Crystal record: Ti2TaMoGeSi (Pm)

Ti2TaMoGeSi was derived from Ti2Ta2GeSi (P4mm) by making a 2 + 2 superlattice of Ta and Mo (100) planes.

VASP relaxed the cell in r2SCAN, with PBE PAW potentials (Si, Ti_sv, Ge_d, Mo_sv, Ta_pv), a 500 eV cutoff, Gaussian smearing of 0.1 eV. A copy was also relaxed with PBEsol (VASP).

Computing times, on virtual CPUs of a shared Intel Xeon server
Method | k-points | One run
r2SCAN (VASP) | 9×4×4 | not given
r2SCAN (GPAW) | 9×4×4 | 6.5 min on 8 CPUs
PBEsol (VASP) | 9×4×4 | not given
One run is the wall time to compute the 12-atom cell from scratch, at fixed geometry with those k-points, plus any analysis of its bands, orbitals and charges, which differs between methods.

The density of states is a broadened average over interpolated bands, and can be 20% or more from the value at the Fermi level itself.

The crystal is monoclinic, Pm (No. 6), with a = 7.197 Å, b = 3.508 Å, c = 7.367 Å, β = 90.7°. Its sites are Si 1b (0.729, 1/2, 0.242), 1b (0.745, 1/2, 0.751); Ti 1a (0.001, 0, 0.248), 1a (0.009, 0, 0.754), 1b (0.999, 1/2, 0.002), 1b (0.990, 1/2, 0.497); Ge 1a (0.281, 0, 0.009), 1a (0.265, 0, 0.499); Mo 1a (0.649, 0, 0.983), 1b (0.374, 1/2, 0.264); Ta 1a (0.638, 0, 0.502), 1b (0.382, 1/2, 0.750).

Formation energy (eV/atom): r2SCAN gives −0.408, PBEsol gives −0.444
Volume per atom (Å³): r2SCAN gives 15.50, PBEsol gives 15.18
Density of states within 0.4 eV of E_F (states/eV per atom): r2SCAN gives 0.66, PBEsol gives 0.69

It has no band gap in r2SCAN, and the states at the Fermi level are mainly Ti d and Mo d. The machine-learned potential SevenNet-l3i5 has no result, as it relaxes the crystal to another structure.